Crystal record: Sn3Ge8C (Pm)

The starting structure is that of Ge (Fd-3m), with 1/12 of the Ge replaced by C and 1/4 of the Ge replaced by Sn in one ordered arrangement.

How was it computed?
Structure relaxed by LDA in the program GPAW. Relaxed separately: the machine-learned potential PET-OMat-S and revTPSS (VASP).

Computing times, on virtual CPUs of a shared server
Method | k-points | One run
LDA (GPAW) | 4×7×3 | 3.2 min on 2 CPUs
revTPSS (VASP) | 4×7×3 | not given
PET-OMat-S | n/a | under 1 s on 1 CPU
One run is the wall time to compute the 12-atom cell from scratch, at fixed geometry with those k-points, plus any analysis of its bands, orbitals and charges, which differs between methods.

The density of states is a broadened average over interpolated bands, and can be 20% or more from the value at the Fermi level itself. The formation energy's elemental references include diamond-cubic C.

What does the calculation predict?
Property | LDA | PET-OMat-S | revTPSS
Formation energy (eV/atom) | 0.247 | 0.240 | 0.224
Volume per atom (Å³) | 22.69 | 24.46 | 23.65
Bulk modulus (GPa) | n/a | 54 | n/a
Density of states within 0.4 eV of E_F (states/eV per atom) | 0.15 | n/a | 0.16

It has no band gap in LDA. The tight-binding model GFN1-xTB disagrees on the bulk modulus, giving 73 GPa.

What is known of its stability?
At 0 K, PET-OMat-S finds no imaginary vibration in a supercell of 24 atoms. In LDA it is unstable against its elements.

Where are the atoms?
The crystal is monoclinic (Pm). Its primitive cell in POSCAR format:
Sn3Ge8C
1.0
-7.0381 0 -0.0467
0 -3.9451 0
0.0664 0 9.807
C Ge Sn
1 8 3
Direct
0.8579 0.5 0.5624
0.0042 0 0.0164
0.1335 0.5 0.9077
0.8494 0.5 0.3572
0.0065 0 0.2631
0.1217 0.5 0.6516
0.3176 0 0.5905
0.3326 0 0.3449
0.5108 0.5 0.2748
0.4723 0.5 0.009
0.6844 0 0.8999
0.7091 0 0.6223